Relaxed structures: Pd3Fe

Films of Pd3Fe with (111) faces were cut to different thicknesses. Each has the bulk's composition, and bare surfaces. The in-plane lattice was held at the bulk's, and all atoms relaxed.

The (111) surface of Pd3Fe (Pm-3m), 11.2 Å film, spin-polarized, relaxed in PBE (VASP):
20
Lattice="5.4986 0 0 -2.7493 4.7619 0 0 0 21.9793" pbc="T T F"
Pd 0 1.608 6.489
Pd -1.357 3.958 6.489
Pd 1.357 3.958 6.489
Fe 2.749 1.587 6.658
Fe 0 3.175 8.654
Pd 1.367 0.789 8.752
Pd 4.131 0.789 8.752
Pd 2.749 3.183 8.752
Fe 0 0 10.99
Pd 2.749 0 10.99
Pd -1.375 2.381 10.99
Pd 1.375 2.381 10.99
Pd 0 1.579 13.228
Pd -1.382 3.972 13.228
Pd 1.382 3.972 13.228
Fe 2.749 1.587 13.325
Fe 0 3.175 15.322
Pd 1.392 0.804 15.49
Pd 4.106 0.804 15.49
Pd 2.749 3.154 15.49
